Relaxed structures: V3Zn2

A uniaxial stress strained V3Zn2 along [110]. Positive strain is tensile. Indices refer to the conventional cell of the ordered crystal (I4/mmm). On the cubic axes of the simpler crystal in which V and Zn aren't told apart, [110] is of the type <100>. The atoms and the rest of the lattice relaxed, so that the only stress is the imposed one.

V3Zn2 (I4/mmm), unstable to distortion according to a learned potential, relaxed in PBEsol (Quantum ESPRESSO):
{"group": "I4/mmm", "cell": {"a": 2.509, "c": 20.698}, "sites": [["V", "2a", 0, 0, 0], ["V", "4e", 0, 0, 0.1996], ["Zn", "4e", 0, 0, 0.4012]]}

V3Zn2 (I4/mmm), unstable to distortion according to a learned potential, relaxed in N12 (VASP):
{"group": "I4/mmm", "cell": {"a": 2.505, "c": 21.037}, "sites": [["V", "2a", 0, 0, 0], ["V", "4e", 0, 0, 0.1994], ["Zn", "4e", 0, 0, 0.4013]]}

V3Zn2 (I4/mmm), +0.5% uniaxial strain along [110], relaxed in r2SCAN (VASP):
{"group": "Fmmm", "cell": {"a": 3.56, "b": 3.598, "c": 20.872}, "sites": [["V", "4a", 0, 0, 0], ["V", "8i", 0, 0, 0.1996], ["Zn", "8i", 0, 0, 0.4012]]}

V3Zn2 (I4/mmm), +0.5% uniaxial strain along [110], relaxed in PBEsol (Quantum ESPRESSO):
{"group": "Fmmm", "cell": {"a": 3.527, "b": 3.567, "c": 20.707}, "sites": [["V", "4a", 0, 0, 0], ["V", "8i", 0, 0, 0.1997], ["Zn", "8i", 0, 0, 0.4012]]}

V3Zn2 (I4/mmm), +0.5% uniaxial strain along [110], relaxed in N12 (VASP):
{"group": "Fmmm", "cell": {"a": 3.522, "b": 3.56, "c": 21.042}, "sites": [["V", "4a", 0, 0, 0], ["V", "8i", 0, 0, 0.1994], ["Zn", "8i", 0, 0, 0.4013]]}

V3Zn2 (I4/mmm), +1% uniaxial strain along [110], relaxed in r2SCAN (VASP):
{"group": "Fmmm", "cell": {"a": 3.54, "b": 3.616, "c": 20.88}, "sites": [["V", "4a", 0, 0, 0], ["V", "8i", 0, 0, 0.1996], ["Zn", "8i", 0, 0, 0.4012]]}

V3Zn2 (I4/mmm), +1% uniaxial strain along [110], relaxed in PBEsol (Quantum ESPRESSO):
{"group": "Fmmm", "cell": {"a": 3.505, "b": 3.584, "c": 20.718}, "sites": [["V", "4a", 0, 0, 0], ["V", "8i", 0, 0, 0.1997], ["Zn", "8i", 0, 0, 0.4011]]}

V3Zn2 (I4/mmm), +1% uniaxial strain along [110], relaxed in N12 (VASP):
{"group": "Fmmm", "cell": {"a": 3.501, "b": 3.578, "c": 21.052}, "sites": [["V", "4a", 0, 0, 0], ["V", "8i", 0, 0, 0.1994], ["Zn", "8i", 0, 0, 0.4012]]}

V3Zn2 (I4/mmm), +1.5% uniaxial strain along [110], relaxed in r2SCAN (VASP):
{"group": "Fmmm", "cell": {"a": 3.519, "b": 3.633, "c": 20.892}, "sites": [["V", "4a", 0, 0, 0], ["V", "8i", 0, 0, 0.1997], ["Zn", "8i", 0, 0, 0.4011]]}

V3Zn2 (I4/mmm), +1.5% uniaxial strain along [110], relaxed in PBEsol (Quantum ESPRESSO):
{"group": "Fmmm", "cell": {"a": 3.483, "b": 3.602, "c": 20.732}, "sites": [["V", "4a", 0, 0, 0], ["V", "8i", 0, 0, 0.1998], ["Zn", "8i", 0, 0, 0.4011]]}

V3Zn2 (I4/mmm), +1.5% uniaxial strain along [110], relaxed in N12 (VASP):
{"group": "Fmmm", "cell": {"a": 3.481, "b": 3.595, "c": 21.063}, "sites": [["V", "4a", 0, 0, 0], ["V", "8i", 0, 0, 0.1995], ["Zn", "8i", 0, 0, 0.4012]]}

V3Zn2 (I4/mmm), +1.5% uniaxial strain along [110], other dimensions held, relaxed in r2SCAN (VASP):
{"group": "Fmmm", "cell": {"a": 3.58, "b": 3.633, "c": 20.867}, "sites": [["V", "4a", 0, 0, 0], ["V", "8i", 0, 0, 0.1996], ["Zn", "8i", 0, 0, 0.4012]]}

V3Zn2 (I4/mmm), +1.5% uniaxial strain along [110], other dimensions held, relaxed in PBEsol (Quantum ESPRESSO):
{"group": "Fmmm", "cell": {"a": 3.549, "b": 3.602, "c": 20.696}, "sites": [["V", "4a", 0, 0, 0], ["V", "8i", 0, 0, 0.1997], ["Zn", "8i", 0, 0, 0.4011]]}

V3Zn2 (I4/mmm), +1.5% uniaxial strain along [110], other dimensions held, relaxed in N12 (VASP):
{"group": "Fmmm", "cell": {"a": 3.542, "b": 3.595, "c": 21.037}, "sites": [["V", "4a", 0, 0, 0], ["V", "8i", 0, 0, 0.1995], ["Zn", "8i", 0, 0, 0.4012]]}
